Relaxed structures: MgCdZn3O5

In MgCdZn3O5, every O atom was replaced by S or Se. Each began in the structure of MgCdZn3O5, and the atoms and the lattice relaxed within its symmetry.

MgCdZn3O5 (R3m), relaxed in r2SCAN (VASP):
{"group": "R3m", "cell": {"a": 3.277, "c": 40.84}, "sites": [["Cd", "3a", 0, 0, 0.6019], ["Mg", "3a", 0, 0, 0.0041], ["O", "3a", 0, 0, 0.0522], ["O", "3a", 0, 0, 0.2433], ["O", "3a", 0, 0, 0.4498], ["O", "3a", 0, 0, 0.656], ["O", "3a", 0, 0, 0.8468], ["Zn", "3a", 0, 0, 0.1956], ["Zn", "3a", 0, 0, 0.4017], ["Zn", "3a", 0, 0, 0.7986]]}

MgCdZn3S5 (R3m), relaxed in PBE (Quantum ESPRESSO):
{"group": "R3m", "cell": {"a": 3.944, "c": 48.617}, "sites": [["Cd", "3a", 0, 0, 0.4004], ["Mg", "3a", 0, 0, 0.9971], ["S", "3a", 0, 0, 0.1521], ["S", "3a", 0, 0, 0.348], ["S", "3a", 0, 0, 0.5491], ["S", "3a", 0, 0, 0.7553], ["S", "3a", 0, 0, 0.9464], ["Zn", "3a", 0, 0, 0.2005], ["Zn", "3a", 0, 0, 0.5975], ["Zn", "3a", 0, 0, 0.8036]]}

MgCdZn3Se5 (R3m), relaxed in PBE (Quantum ESPRESSO):
{"group": "R3m", "cell": {"a": 4.149, "c": 51.085}, "sites": [["Cd", "3a", 0, 0, 0.5994], ["Mg", "3a", 0, 0, 0.0027], ["Se", "3a", 0, 0, 0.0536], ["Se", "3a", 0, 0, 0.2451], ["Se", "3a", 0, 0, 0.451], ["Se", "3a", 0, 0, 0.6516], ["Se", "3a", 0, 0, 0.8481], ["Zn", "3a", 0, 0, 0.1966], ["Zn", "3a", 0, 0, 0.4024], ["Zn", "3a", 0, 0, 0.7995]]}

MgCdZn3Se5 (R3m), relaxed in r2SCAN (VASP):
{"group": "R3m", "cell": {"a": 4.104, "c": 50.613}, "sites": [["Cd", "3a", 0, 0, 0.4005], ["Mg", "3a", 0, 0, 0.9972], ["Se", "3a", 0, 0, 0.152], ["Se", "3a", 0, 0, 0.3483], ["Se", "3a", 0, 0, 0.549], ["Se", "3a", 0, 0, 0.7552], ["Se", "3a", 0, 0, 0.9463], ["Zn", "3a", 0, 0, 0.2005], ["Zn", "3a", 0, 0, 0.5974], ["Zn", "3a", 0, 0, 0.8036]]}
